Monoclinic AlGa3Sb4O16 from first principles

This crystal was built from GaNbO4 (Pnc2) by replacing Nb by Sb, then replacing 25% of the Ga by Al in an ordered pattern.

VASP relaxed the cell in r2SCAN, with PBE PAW potentials (O, Al, Ga_d, Sb), a 520 eV cutoff, Gaussian smearing of 0.02 eV. That geometry also served for the hybrid HSE06 (VASP). A copy was also relaxed with PBEsol (VASP).

Computing times, on virtual CPUs of a shared Intel Xeon server
Method | k-points | One run
r2SCAN (VASP) | 4×4×4 | 2.9 min on 6 CPUs
PBEsol (VASP) | 4×4×4 | 3.3 min on 2 CPUs
HSE06 (VASP) | 2×2×2 | 3.8 min on 16 CPUs
One run is the wall time to compute the 24-atom cell from scratch, at fixed geometry with those k-points, plus any analysis of its bands, orbitals and charges, which differs between methods.

Spin-orbit coupling is left out of the properties listed below, though the crystal holds Sb.

data_AlGa3Sb4O16
_symmetry_space_group_name_H-M 'C2'
_symmetry_Int_Tables_number 5
_cell_length_a 9.078
_cell_length_b 11.144
_cell_length_c 6.717
_cell_angle_alpha 90
_cell_angle_beta 132.28
_cell_angle_gamma 90
loop_
_atom_site_label
_atom_site_fract_x
_atom_site_fract_y
_atom_site_fract_z
O1 0.4702 0.3603 0.1665
O2 0.0268 0.3581 0.8228
O3 0.4529 0.1084 0.1738
O4 0.0481 0.1039 0.8307
O5 0.2995 0.2192 0.3305
O6 0.2018 0.218 0.6721
O7 0.2807 0.4677 0.3274
O8 0.2266 0.4705 0.6803
Al1 0 0.994 0
Ga1 0 0.4957 0
Ga2 0.2487 0.2461 0.0001
Sb1 0.2526 0.3345 0.5041
Sb2 0 0.5829 0.5
Sb3 0 0.0835 0.5

Property | r2SCAN | HSE06 | PBEsol
Band gap (eV) | 2.22 | 3.36 | 1.41
Formation energy (eV/atom) | −1.962 | n/a | −1.822
Volume per atom (Å³) | 10.47 | n/a | 10.56
Harmonic-mean electron mass (m_e) | 0.258 | n/a | 0.227

In r2SCAN the gap is nearly direct in this ordered cell; the valence edge is mainly O p; the conduction edge is mainly Sb s and O s.

At 0 K, the machine-learned potential SevenNet-l3i5 finds no imaginary vibration at the zone centre.